Relaxed structures: GdPd2P2

In GdPd2P2, one Pd atom in 10 was replaced by Li, Ni or Pt. All runs used one cell of 25 atoms, in which the atoms and the lattice relaxed.

Li substituting for Pd in GdPd2P2 (I4/mmm), 1 in 10, spin-polarized, relaxed in PBE:
{"group": "I-4", "cell": {"a": 9.129, "c": 10.058}, "sites": [["Gd", "2d", 0, 0.5, 0.75], ["Gd", "8g", 0.099, 0.7994, 0.247], ["Li", "2b", 0, 0, 0.5], ["P", "4f", 0, 0.5, 0.1395], ["P", "8g", 0.0974, 0.8043, 0.6436], ["P", "8g", 0.1016, 0.798, 0.865], ["Pd", "2a", 0, 0, 0], ["Pd", "8g", 0.0973, 0.2899, 0.4999], ["Pd", "8g", 0.0996, 0.3034, 0.9979]]}

Ni substituting for Pd in GdPd2P2 (I4/mmm), 1 in 10, spin-polarized, relaxed in PBE:
{"group": "I-4", "cell": {"a": 9.176, "c": 9.884}, "sites": [["Gd", "2d", 0, 0.5, 0.75], ["Gd", "8g", 0.1, 0.8, 0.2512], ["Ni", "2b", 0, 0, 0.5], ["P", "4f", 0, 0.5, 0.1382], ["P", "8g", 0.0942, 0.8113, 0.632], ["P", "8g", 0.0984, 0.8005, 0.8579], ["Pd", "2a", 0, 0, 0], ["Pd", "8g", 0.1, 0.2994, 0.4994], ["Pd", "8g", 0.102, 0.301, 0.9981]]}

Pt substituting for Pd in GdPd2P2 (I4/mmm), 1 in 10, spin-polarized, relaxed in PBE:
{"group": "I-4", "cell": {"a": 9.238, "c": 9.913}, "sites": [["Gd", "2d", 0, 0.5, 0.75], ["Gd", "8g", 0.0997, 0.7995, 0.2506], ["P", "4f", 0, 0.5, 0.138], ["P", "8g", 0.0992, 0.8008, 0.8603], ["P", "8g", 0.1005, 0.8001, 0.6364], ["Pd", "2a", 0, 0, 0], ["Pd", "8g", 0.1007, 0.2992, 0.0001], ["Pd", "8g", 0.1008, 0.3026, 0.5009], ["Pt", "2b", 0, 0, 0.5]]}
